Relaxed structures: La5YO9

One point defect at a time was put into La5YO9: O vacancy (site 2 of 9); La vacancy (site 4 of 5); La vacancy (site 5 of 5). The perfect cell has 45 atoms. Its lattice was held, and the atoms relaxed.

A neutral O vacancy (site 2 of 9) in La5YO9 (P3m1), 45-atom cell, relaxed in PBE (GPAW):
{"group": "P31m", "cell": {"a": 6.759, "c": 18.41}, "sites": [["La", "1a", 0, 0, 0.5808], ["La", "1a", 0, 0, 0.9244], ["La", "2b", "1/3", "2/3", 0.5788], ["La", "2b", "1/3", "2/3", 0.9187], ["La", "3c", 0, 0.6602, 0.7475], ["La", "3c", 0, 0.6655, 0.0884], ["La", "3c", 0, 0.6675, 0.4072], ["O", "1a", 0, 0, 0.1274], ["O", "1a", 0, 0, 0.4462], ["O", "2b", "1/3", "2/3", 0.1278], ["O", "2b", "1/3", "2/3", 0.4459], ["O", "2b", "1/3", "2/3", 0.7871], ["O", "3c", 0, 0.3332, 0.3274], ["O", "3c", 0, 0.3388, 0.667], ["O", "3c", 0, 0.3448, 0.0053], ["O", "3c", 0, 0.6665, 0.2224], ["O", "3c", 0, 0.668, 0.5444], ["O", "3c", 0, 0.6745, 0.881], ["Y", "1a", 0, 0, 0.2486], ["Y", "2b", "1/3", "2/3", 0.249]]}
